Relaxed structures: Sc6Se2S3

In Sc6Se2S3, one S atom in 9 (site 2 of 2) was replaced by P or Cl. All runs used one cell of 33 atoms, in which the atoms and the lattice relaxed.

Sc6Se2S3 (C2/m), relaxed in r2SCAN+SOC:
{"group": "C2/m", "cell": {"a": 6.405, "b": 11.099, "c": 6.499, "beta": 109.41}, "sites": [["S", "2c", 0, 0, 0.5], ["S", "4h", 0, 0.3303, 0.5], ["Sc", "4i", 0.2415, 0.5, 0.7229], ["Sc", "8j", 0.2447, 0.166, 0.732], ["Se", "4g", 0, 0.1652, 0]]}

Sc6Se2S3 (C2/m), relaxed in HSE06:
{"group": "C2/m", "cell": {"a": 6.375, "b": 11.063, "c": 6.475, "beta": 109.48}, "sites": [["S", "2c", 0, 0, 0.5], ["S", "4h", 0, 0.33, 0.5], ["Sc", "4i", 0.2413, 0.5, 0.7216], ["Sc", "8j", 0.2441, 0.1654, 0.7309], ["Se", "4g", 0, 0.1653, 0]]}

Sc6Se2S3 (C2/m), relaxed in HISS:
{"group": "C2/m", "cell": {"a": 6.366, "b": 11.046, "c": 6.464, "beta": 109.52}, "sites": [["S", "2c", 0, 0, 0.5], ["S", "4h", 0, 0.3294, 0.5], ["Sc", "4i", 0.2402, 0.5, 0.7218], ["Sc", "8j", 0.245, 0.1645, 0.7312], ["Se", "4g", 0, 0.1654, 0]]}

P substituting for S (site 2 of 2) in Sc6Se2S3 (C2/m), 1 in 9, relaxed in r2SCAN:
33
Lattice="-1.055 -5.5557 -6.1448 -1.055 5.5557 -6.1448 8.5713 0 -6.1421" pbc="T T T"
S 5.376 0.001 -15.358
Sc 3.243 -0.007 -13.983
Sc 6.46 -1.85 -13.935
Sc 6.442 1.856 -13.942
Se 7.511 -3.725 -12.283
Se 4.307 -1.839 -12.288
Se 4.307 1.836 -12.288
Se 7.507 3.717 -12.297
Sc 5.373 -3.703 -10.64
Sc 2.155 -1.85 -10.641
Sc -1.053 -0.012 -10.59
Sc 5.372 -0.007 -10.593
Sc 2.173 1.856 -10.634
Sc 5.366 3.71 -10.639
S 3.235 -3.676 -9.213
P 0.022 -1.875 -9.217
S 6.438 -1.88 -9.219
S 3.239 0.001 -9.217
S 0.022 1.884 -9.217
S 6.435 1.88 -9.217
S 3.232 3.676 -9.212
Sc 1.082 -3.692 -7.788
Sc 4.304 -1.846 -7.792
Sc 1.097 -0.012 -7.844
Sc 7.509 -0.003 -7.847
Sc 4.297 1.852 -7.791
Sc 1.096 3.707 -7.79
Se 2.163 -1.839 -6.134
Se 2.159 1.831 -6.148
Sc 0.003 -1.849 -4.499
Sc 0.017 1.863 -4.501
Sc 3.216 -0.003 -4.439
S 1.077 -0.003 -3.072

P substituting for S (site 2 of 2) in Sc6Se2S3 (C2/m), 1 in 9, relaxed in PBEsol:
33
Lattice="-1.044 -5.4891 -6.086 -1.044 5.4891 -6.086 8.4705 0 -6.0815" pbc="T T T"
S 5.313 0.002 -15.213
Sc 3.221 -0.003 -13.853
Sc 6.367 -1.841 -13.8
Sc 6.358 1.848 -13.808
Se 7.421 -3.675 -12.167
Se 4.255 -1.814 -12.169
Se 4.255 1.815 -12.169
Se 7.42 3.673 -12.175
Sc 5.316 -3.643 -10.535
Sc 2.143 -1.841 -10.538
Sc -1.059 -0.005 -10.491
Sc 5.289 -0.003 -10.485
Sc 2.152 1.848 -10.53
Sc 5.313 3.648 -10.534
S 3.194 -3.641 -9.126
P 0.02 -1.848 -9.128
S 6.362 -1.847 -9.128
S 3.197 0.002 -9.125
S 6.36 1.848 -9.126
S 0.02 1.85 -9.128
S 3.192 3.642 -9.124
Sc 1.098 -0.005 -7.766
Sc 7.438 -0.002 -7.77
Sc 1.068 -3.646 -7.708
Sc 4.241 -1.841 -7.718
Sc 4.238 1.846 -7.717
Sc 1.07 3.645 -7.719
Se 2.134 -1.817 -6.077
Se 2.133 1.814 -6.085
Sc 0.014 -1.844 -4.452
Sc 0.016 1.843 -4.462
Sc 3.16 -0.002 -4.396
S 1.064 -0.002 -3.042

P substituting for S (site 2 of 2) in Sc6Se2S3 (C2/m), 1 in 9, relaxed in r2SCAN+SOC:
33
Lattice="-1.0564 -5.5548 -6.1414 -1.0564 5.5548 -6.1414 8.5746 0 -6.1374" pbc="T T T"
S 5.377 0.001 -15.349
Sc 3.242 -0.007 -13.975
Sc 6.462 -1.852 -13.925
Sc 6.444 1.858 -13.933
Se 7.513 -3.725 -12.275
Se 4.308 -1.837 -12.28
Se 4.308 1.834 -12.28
Se 7.509 3.718 -12.289
Sc 5.373 -3.701 -10.634
Sc 2.154 -1.852 -10.635
Sc -1.055 -0.012 -10.583
Sc 5.374 -0.007 -10.585
Sc 2.172 1.858 -10.627
Sc 5.366 3.708 -10.632
S 3.235 -3.675 -9.207
P 0.021 -1.875 -9.211
S 6.441 -1.88 -9.212
S 3.239 0.001 -9.211
S 0.021 1.884 -9.211
S 6.437 1.88 -9.211
S 3.232 3.675 -9.206
Sc 1.082 -3.69 -7.783
Sc 4.306 -1.847 -7.786
Sc 1.096 -0.012 -7.84
Sc 7.511 -0.003 -7.842
Sc 4.299 1.854 -7.785
Sc 1.096 3.704 -7.785
Se 2.163 -1.837 -6.13
Se 2.159 1.829 -6.144
Sc 0.002 -1.851 -4.497
Sc 0.015 1.865 -4.499
Sc 3.218 -0.003 -4.435
S 1.077 -0.003 -3.07

P substituting for S (site 2 of 2) in Sc6Se2S3 (C2/m), 1 in 9, relaxed in HSE06:
33
Lattice="-1.0499 -5.5343 -6.1187 -1.0499 5.5343 -6.1187 8.5385 0 -6.1176" pbc="T T T"
S 5.359 0.001 -15.294
Sc 6.438 -1.839 -13.881
Sc 3.23 -0.009 -13.935
Sc 6.417 1.849 -13.892
Se 7.484 -3.712 -12.233
Se 4.293 -1.83 -12.237
Se 4.293 1.827 -12.237
Se 7.48 3.702 -12.247
Sc 5.355 -3.69 -10.588
Sc 2.147 -1.839 -10.592
Sc 2.168 1.849 -10.581
Sc 5.344 3.701 -10.588
Sc -1.046 -0.012 -10.539
Sc 5.355 -0.009 -10.538
S 3.223 -3.657 -9.175
P 0.023 -1.872 -9.178
S 6.414 -1.876 -9.18
S 3.226 0.001 -9.179
S 0.023 1.881 -9.178
S 6.412 1.877 -9.179
S 3.221 3.658 -9.174
Sc 1.081 -3.684 -7.759
Sc 4.291 -1.834 -7.767
Sc 1.093 -0.012 -7.817
Sc 7.48 -0.006 -7.824
Sc 4.28 1.844 -7.766
Sc 1.097 3.697 -7.764
Se 2.155 -1.832 -6.108
Se 2.151 1.822 -6.122
Sc -0.001 -1.837 -4.473
Sc 0.015 1.851 -4.478
Sc 3.205 -0.006 -4.412
S 1.073 -0.003 -3.059

P substituting for S (site 2 of 2) in Sc6Se2S3 (C2/m), 1 in 9, relaxed in HISS:
33
Lattice="-1.0488 -5.5249 -6.1081 -1.0488 5.5249 -6.1081 8.5279 0 -6.1068" pbc="T T T"
S 5.351 0 -15.266
Sc 6.439 -1.828 -13.856
Sc 3.215 -0.012 -13.907
Sc 6.412 1.839 -13.867
Se 7.475 -3.709 -12.21
Se 4.287 -1.829 -12.215
Se 4.287 1.824 -12.215
Se 7.469 3.696 -12.226
Sc 5.345 -3.692 -10.571
Sc 2.135 -1.828 -10.575
Sc 2.162 1.839 -10.564
Sc 5.329 3.706 -10.57
Sc -1.037 -0.016 -10.521
Sc 5.359 -0.012 -10.523
S 3.22 -3.644 -9.159
P 0.023 -1.872 -9.162
S 6.406 -1.88 -9.165
S 3.223 0 -9.165
S 0.023 1.886 -9.162
S 6.402 1.881 -9.164
S 3.217 3.645 -9.158
Sc 4.293 -1.819 -7.752
Sc 1.083 -0.016 -7.803
Sc 7.46 -0.008 -7.809
Sc 4.278 1.833 -7.752
Sc 1.081 -3.68 -7.748
Sc 1.104 3.701 -7.748
Se 2.153 -1.829 -6.096
Se 2.148 1.816 -6.113
Sc -0.01 -1.823 -4.467
Sc 0.014 1.844 -4.468
Sc 3.211 -0.008 -4.405
S 1.072 -0.004 -3.054

Cl substituting for S (site 2 of 2) in Sc6Se2S3 (C2/m), 1 in 9, relaxed in r2SCAN:
33
Lattice="-1.0296 -5.5689 -6.0978 -1.0296 5.5689 -6.0978 8.5854 0 -6.133" pbc="T T T"
S 5.445 0.013 -15.287
Sc 3.304 0.025 -13.927
Sc 6.428 -1.797 -13.825
Sc 6.523 1.823 -13.839
Se 7.548 -3.679 -12.265
Se 4.351 -1.826 -12.219
Se 4.351 1.851 -12.219
Sc 5.401 -3.735 -10.589
Sc 2.274 -1.797 -10.613
Sc -1.03 0.1 -10.559
Sc 2.178 1.823 -10.599
Sc 5.431 3.72 -10.591
Sc 5.398 0.025 -10.511
S 3.254 -3.668 -9.178
Cl 0.058 -1.966 -9.153
S 6.461 -1.899 -9.156
S 3.256 0.013 -9.151
S 0.058 1.907 -9.153
S 6.477 1.901 -9.162
S 3.27 3.67 -9.184
Sc 7.542 0.007 -7.814
Sc 4.33 1.834 -7.751
Sc 4.301 -1.849 -7.749
Sc 1.146 0.1 -7.746
Sc 1.121 3.732 -7.744
Sc 1.25 -3.932 -7.599
Se 2.148 -1.835 -6.133
Se 2.183 1.89 -6.076
Se -1.003 3.734 -6.074
Sc -0.104 1.637 -4.608
Sc 0.025 -1.837 -4.463
Sc 3.219 0.007 -4.428
S 1.088 0.007 -3.055

Cl substituting for S (site 2 of 2) in Sc6Se2S3 (C2/m), 1 in 9, relaxed in PBEsol:
33
Lattice="-1.0246 -5.4948 -6.0542 -1.0246 5.4948 -6.0542 8.4727 0 -6.0772" pbc="T T T"
S 5.357 0.008 -15.162
Sc 3.261 0.015 -13.817
Sc 6.337 -1.818 -13.737
Sc 6.413 1.821 -13.739
Se 7.443 -3.643 -12.154
Se 4.282 -1.806 -12.124
Se 4.282 1.821 -12.124
Sc 5.332 -3.665 -10.501
Sc 2.228 -1.818 -10.51
Sc -1.048 0.072 -10.469
Sc 2.152 1.821 -10.508
Sc 5.353 3.653 -10.501
Sc 5.304 0.015 -10.43
S 3.212 -3.641 -9.102
Cl 0.046 -1.899 -9.085
S 6.375 -1.86 -9.087
S 3.207 0.008 -9.085
S 0.046 1.86 -9.085
S 6.377 1.854 -9.091
S 3.214 3.635 -9.107
Sc 4.237 -1.842 -7.692
Sc 7.454 0.007 -7.749
Sc 1.14 0.072 -7.702
Sc 4.258 1.83 -7.692
Sc 1.085 3.662 -7.69
Sc 1.16 -3.775 -7.623
Se 2.123 -1.812 -6.077
Se 2.147 1.852 -6.04
Se -1.007 3.682 -6.039
Sc -0.044 1.72 -4.493
Sc 0.031 -1.832 -4.426
Sc 3.16 0.007 -4.39
S 1.071 -0.002 -3.031

Cl substituting for S (site 2 of 2) in Sc6Se2S3 (C2/m), 1 in 9, relaxed in r2SCAN+SOC:
33
Lattice="-1.0316 -5.5678 -6.0979 -1.0316 5.5678 -6.0979 8.5869 0 -6.1305" pbc="T T T"
S 5.443 0.014 -15.285
Sc 3.301 0.025 -13.925
Sc 6.427 -1.796 -13.823
Sc 6.522 1.824 -13.838
Se 7.547 -3.679 -12.262
Se 4.349 -1.826 -12.217
Se 4.349 1.851 -12.217
Sc 5.4 -3.733 -10.586
Sc 2.271 -1.796 -10.612
Sc -1.033 0.099 -10.558
Sc 2.177 1.824 -10.597
Sc 5.429 3.719 -10.589
Sc 5.397 0.025 -10.51
S 3.252 -3.667 -9.176
Cl 0.056 -1.965 -9.152
S 6.461 -1.898 -9.154
S 0.056 1.906 -9.152
S 6.478 1.901 -9.161
S 3.269 3.67 -9.183
S 3.255 0.014 -9.15
Sc 7.543 0.008 -7.813
Sc 4.33 1.835 -7.751
Sc 4.301 -1.849 -7.749
Sc 1.145 0.099 -7.746
Sc 1.12 3.73 -7.744
Sc 1.249 -3.933 -7.596
Se 2.148 -1.834 -6.132
Se 2.183 1.889 -6.076
Se -1.005 3.734 -6.075
Sc -0.106 1.635 -4.611
Sc 0.023 -1.838 -4.462
Sc 3.219 0.008 -4.427
S 1.087 0.008 -3.054

Cl substituting for S (site 2 of 2) in Sc6Se2S3 (C2/m), 1 in 9, relaxed in HSE06:
33
Lattice="-1.0179 -5.5621 -6.0635 -1.0179 5.5621 -6.0635 8.5536 0 -6.1096" pbc="T T T"
S 5.435 0.017 -15.216
Sc 3.314 0.03 -13.868
Sc 6.406 -1.773 -13.766
Sc 6.509 1.81 -13.781
Se 7.526 -3.662 -12.214
Se 4.345 -1.828 -12.158
Se 4.345 1.852 -12.158
Sc 5.388 -3.743 -10.529
Sc 2.285 -1.773 -10.549
Sc -1.023 0.113 -10.495
Sc 2.182 1.81 -10.535
Sc 5.431 3.718 -10.533
Sc 5.377 0.03 -10.448
S 3.243 -3.659 -9.133
Cl 0.068 -1.974 -9.103
S 6.438 -1.903 -9.11
S 3.255 0.017 -9.1
S 0.068 1.91 -9.103
S 6.465 1.903 -9.119
S 3.27 3.659 -9.142
Sc 7.524 0.011 -7.788
Sc 4.277 -1.844 -7.719
Sc 1.159 0.113 -7.711
Sc 4.32 1.819 -7.723
Sc 1.121 3.729 -7.714
Sc 1.272 -3.963 -7.538
Se 2.14 -1.836 -6.104
Se 2.183 1.9 -6.038
Se -0.985 3.726 -6.039
Sc -0.117 1.599 -4.605
Sc 0.034 -1.833 -4.428
Sc 3.202 0.011 -4.4
S 1.086 0.014 -3.039

Cl substituting for S (site 2 of 2) in Sc6Se2S3 (C2/m), 1 in 9, relaxed in HISS:
33
Lattice="-1.0077 -5.5657 -6.0561 -1.0077 5.5657 -6.0561 8.5178 0 -6.1105" pbc="T T T"
S 5.425 0.024 -15.199
Sc 3.299 0.006 -13.826
Sc 6.492 1.833 -13.756
Sc 6.48 -1.594 -13.619
Se 7.496 -3.68 -12.239
Se 4.335 -1.858 -12.148
Se 4.335 1.856 -12.148
Sc 2.19 -1.594 -10.678
Sc 5.406 3.735 -10.552
Sc 5.379 -3.738 -10.509
Sc 5.371 0.006 -10.471
Sc -0.974 0.133 -10.481
Sc 2.177 1.833 -10.541
S 3.29 3.652 -9.155
S 3.167 -3.622 -9.128
Cl 0.076 -1.901 -9.093
S 6.387 -1.913 -9.086
S 3.244 0.024 -9.098
S 0.076 1.947 -9.093
S 6.51 1.944 -9.113
Sc 7.474 -0.037 -7.775
Sc 4.272 -1.83 -7.689
Sc 1.126 0.133 -7.705
Sc 4.298 1.828 -7.732
Sc 1.177 3.725 -7.702
Sc 1.402 -4.207 -7.275
Se 2.098 -1.844 -6.121
Se 2.181 1.885 -6.002
Se -0.939 3.721 -6.009
Sc -0.242 1.358 -4.856
Sc -0.018 -1.841 -4.428
Sc 3.212 -0.037 -4.41
S 1.084 0.054 -3.037
